Relaxed structures: MgAg2

A uniaxial stress strained MgAg2 along [001]. Positive strain is tensile. Indices refer to the conventional cell of the ordered crystal (Immm). On the tetragonal axes of the simpler crystal in which Mg and Ag aren't told apart, [001] is of the type <100>. The atoms and the rest of the lattice relaxed, so that the only stress is the imposed one.

MgAg2 (Immm), relaxed in PBEsol (GPAW):
{"group": "Immm", "cell": {"a": 3.08, "b": 3.804, "c": 8.83}, "sites": [["Ag", "4i", 0, 0, 0.1661], ["Mg", "2c", 0, 0, 0.5]]}

MgAg2 (Immm), relaxed in r2SCAN (VASP):
{"group": "Immm", "cell": {"a": 3.141, "b": 3.752, "c": 8.989}, "sites": [["Ag", "4i", 0, 0, 0.1653], ["Mg", "2c", 0, 0, 0.5]]}

MgAg2 (Immm), -0.75% uniaxial strain along [001], relaxed in LDA (VASP):
{"group": "Immm", "cell": {"a": 3.024, "b": 3.801, "c": 8.649}, "sites": [["Ag", "4i", 0, 0, 0.1663], ["Mg", "2c", 0, 0, 0.5]]}

MgAg2 (Immm), -0.75% uniaxial strain along [001], relaxed in r2SCAN (VASP):
{"group": "Immm", "cell": {"a": 3.128, "b": 3.794, "c": 8.921}, "sites": [["Ag", "4i", 0, 0, 0.1655], ["Mg", "2c", 0, 0, 0.5]]}

MgAg2 (Immm), -1.5% uniaxial strain along [001], relaxed in LDA (VASP):
{"group": "Immm", "cell": {"a": 3.023, "b": 3.822, "c": 8.584}, "sites": [["Ag", "4i", 0, 0, 0.1665], ["Mg", "2c", 0, 0, 0.5]]}

MgAg2 (Immm), -1.5% uniaxial strain along [001], relaxed in r2SCAN (VASP):
{"group": "Immm", "cell": {"a": 3.118, "b": 3.829, "c": 8.853}, "sites": [["Ag", "4i", 0, 0, 0.1657], ["Mg", "2c", 0, 0, 0.5]]}

MgAg2 (Immm), -2.25% uniaxial strain along [001], relaxed in LDA (VASP):
{"group": "Immm", "cell": {"a": 3.019, "b": 3.849, "c": 8.518}, "sites": [["Ag", "4i", 0, 0, 0.1667], ["Mg", "2c", 0, 0, 0.5]]}

MgAg2 (Immm), -2.25% uniaxial strain along [001], relaxed in PBEsol (GPAW):
{"group": "Immm", "cell": {"a": 3.062, "b": 3.89, "c": 8.632}, "sites": [["Ag", "4i", 0, 0, 0.1667], ["Mg", "2c", 0, 0, 0.5]]}

MgAg2 (Immm), -2.25% uniaxial strain along [001], relaxed in r2SCAN (VASP):
{"group": "Immm", "cell": {"a": 3.105, "b": 3.869, "c": 8.786}, "sites": [["Ag", "4i", 0, 0, 0.1659], ["Mg", "2c", 0, 0, 0.5]]}

MgAg2 (Immm), -2.25% uniaxial strain along [001], other dimensions held, relaxed in LDA (VASP):
{"group": "Immm", "cell": {"a": 3.04, "b": 3.758, "c": 8.518}, "sites": [["Ag", "4i", 0, 0, 0.1662], ["Mg", "2c", 0, 0, 0.5]]}

MgAg2 (Immm), -2.25% uniaxial strain along [001], other dimensions held, relaxed in r2SCAN (VASP):
{"group": "Immm", "cell": {"a": 3.141, "b": 3.753, "c": 8.786}, "sites": [["Ag", "4i", 0, 0, 0.1655], ["Mg", "2c", 0, 0, 0.5]]}
